Relaxed structures: Cu2GaAlO4

One point defect at a time was put into Cu2GaAlO4: O vacancy (next to 1 Al, 1 Cu and 2 Ga); Ga-on-Cu antisite (site 2 of 2); Cu-on-Ga antisite. The perfect cell has 32 atoms. Its lattice was held, and the atoms relaxed.

A neutral O vacancy (next to 1 Al, 1 Cu and 2 Ga) in Cu2GaAlO4 (Pmma), 32-atom cell, relaxed in r2SCAN:
31
Lattice="0 5.8087 0 0 -2.9044 -5.042 -11.3658 0 0" pbc="T T T"
Al -0.017 0 -5.014
Al -11.343 2.904 -5.003
O -4.736 -1.499 -4.275
O -4.736 1.499 -4.275
Cu -2.854 -1.48 -4.209
O -0.983 -1.462 -4.218
Cu -2.854 1.48 -4.209
O -0.983 1.462 -4.218
O -6.704 0 -3.461
O -10.38 0 -3.393
Cu -8.544 0 -3.427
O -10.293 2.904 -3.372
Cu -8.201 2.904 -3.234
Ga -5.844 1.541 -2.592
Ga -5.844 4.268 -2.592
Ga -11.338 1.465 -2.498
Ga -11.338 4.344 -2.498
O -4.723 0 -1.779
Cu -2.852 0 -1.723
Cu -2.86 2.904 -1.651
O -0.984 0 -1.612
O -4.724 2.904 -1.642
O -0.993 2.904 -1.607
Cu -8.527 1.433 -0.761
O -6.674 1.422 -0.767
O -10.378 1.454 -0.759
O -10.378 4.355 -0.759
Cu -8.527 4.376 -0.761
O -6.674 4.387 -0.767
Al -5.568 0 -0.167
Al -5.688 2.904 -0.015

A neutral O vacancy (next to 1 Al, 1 Cu and 2 Ga) in Cu2GaAlO4 (Pmma), 32-atom cell, relaxed in PBEsol:
31
Lattice="0 5.8165 0 0 -2.9083 -5.0521 -11.336 0 0" pbc="T T T"
Al -0.019 0 -5.024
Al -11.312 2.908 -5.012
O -4.716 -1.499 -4.285
O -4.716 1.499 -4.285
Cu -2.847 -1.483 -4.221
O -0.986 -1.465 -4.227
Cu -2.847 1.483 -4.221
O -0.986 1.465 -4.227
O -6.693 0 -3.471
O -10.349 0 -3.4
Cu -8.522 0 -3.438
O -10.252 2.908 -3.379
Cu -8.179 2.908 -3.243
Ga -5.835 1.546 -2.599
Ga -5.835 4.271 -2.599
Ga -11.308 1.467 -2.502
Ga -11.308 4.349 -2.502
O -4.709 0 -1.788
Cu -2.848 0 -1.723
Cu -2.853 2.908 -1.652
O -0.988 0 -1.614
O -4.705 2.908 -1.647
O -0.996 2.908 -1.609
Cu -8.504 1.439 -0.758
O -6.662 1.426 -0.765
O -10.346 1.456 -0.758
O -10.346 4.36 -0.758
Cu -8.504 4.378 -0.758
O -6.662 4.391 -0.765
Al -5.552 0 -0.166
Al -5.668 2.908 -0.016

A neutral Ga-on-Cu antisite (site 2 of 2) in Cu2GaAlO4 (Pmma), 32-atom cell, relaxed in r2SCAN:
{"group": "Amm2", "cell": {"a": 11.366, "b": 5.809, "c": 10.084}, "sites": [["Al", "4c", 0.2472, 0, 0.0018], ["Al", "4c", 0.2496, 0, 0.5014], ["Cu", "2a", 0, 0, 0.1648], ["Cu", "2a", 0, 0, 0.6623], ["Cu", "2b", 0.5, 0, 0.333], ["Cu", "4d", 0, 0.2447, 0.4227], ["Cu", "4e", 0.5, 0.2498, 0.0834], ["Ga", "2b", 0.5, 0, 0.7892], ["Ga", "8f", 0.2464, 0.2499, 0.2519], ["O", "4c", 0.1619, 0, 0.1634], ["O", "4c", 0.162, 0, 0.6621], ["O", "4c", 0.3285, 0, 0.842], ["O", "4c", 0.3364, 0, 0.3388], ["O", "8f", 0.1618, 0.2468, 0.4237], ["O", "8f", 0.3349, 0.2486, 0.0793]]}

A neutral Ga-on-Cu antisite (site 2 of 2) in Cu2GaAlO4 (Pmma), 32-atom cell, relaxed in PBEsol:
{"group": "Amm2", "cell": {"a": 11.336, "b": 5.817, "c": 10.104}, "sites": [["Al", "4c", 0.247, 0, 0.0019], ["Al", "4c", 0.2498, 0, 0.5014], ["Cu", "2a", 0, 0, 0.1646], ["Cu", "2a", 0, 0, 0.6618], ["Cu", "2b", 0.5, 0, 0.3329], ["Cu", "4d", 0, 0.244, 0.4234], ["Cu", "4e", 0.5, 0.2498, 0.083], ["Ga", "2b", 0.5, 0, 0.7874], ["Ga", "8f", 0.2463, 0.2499, 0.252], ["O", "4c", 0.1614, 0, 0.1634], ["O", "4c", 0.1615, 0, 0.662], ["O", "4c", 0.3286, 0, 0.8422], ["O", "4c", 0.337, 0, 0.3388], ["O", "8f", 0.1614, 0.2466, 0.424], ["O", "8f", 0.3354, 0.2485, 0.0792]]}

A neutral Cu-on-Ga antisite in Cu2GaAlO4 (Pmma), 32-atom cell, spin-polarized, relaxed in r2SCAN:
{"group": "C2/m", "cell": {"a": 10.084, "b": 5.809, "c": 11.366, "beta": 90.0}, "sites": [["Al", "4e", 0.25, 0.25, 0], ["Al", "4f", 0.25, 0.25, 0.5], ["Cu", "2b", 0, 0.5, 0], ["Cu", "4i", 0.1702, 0, 0.2499], ["Cu", "4i", 0.1723, 0.5, 0.249], ["Cu", "8j", 0.088, 0.248, 0.751], ["Ga", "2a", 0, 0, 0], ["Ga", "2c", 0, 0, 0.5], ["Ga", "2d", 0, 0.5, 0.5], ["O", "4i", 0.1712, 0, 0.0874], ["O", "4i", 0.1713, 0.5, 0.4132], ["O", "4i", 0.1714, 0, 0.4136], ["O", "4i", 0.1746, 0.5, 0.0875], ["O", "8j", 0.0883, 0.2501, 0.5874], ["O", "8j", 0.0897, 0.2468, 0.9122]]}

A neutral Cu-on-Ga antisite in Cu2GaAlO4 (Pmma), 32-atom cell, spin-polarized, relaxed in PBEsol:
{"group": "C2/m", "cell": {"a": 10.104, "b": 5.817, "c": 11.336, "beta": 90.0}, "sites": [["Al", "4e", 0.25, 0.25, 0], ["Al", "4f", 0.25, 0.25, 0.5], ["Cu", "2b", 0, 0.5, 0], ["Cu", "4i", 0.1708, 0, 0.25], ["Cu", "4i", 0.1734, 0.5, 0.2489], ["Cu", "8j", 0.0888, 0.2471, 0.7511], ["Ga", "2a", 0, 0, 0], ["Ga", "2c", 0, 0, 0.5], ["Ga", "2d", 0, 0.5, 0.5], ["O", "4i", 0.1715, 0, 0.088], ["O", "4i", 0.1715, 0.5, 0.4126], ["O", "4i", 0.1715, 0, 0.4132], ["O", "4i", 0.1749, 0.5, 0.088], ["O", "8j", 0.0884, 0.2501, 0.5879], ["O", "8j", 0.0899, 0.2464, 0.9116]]}
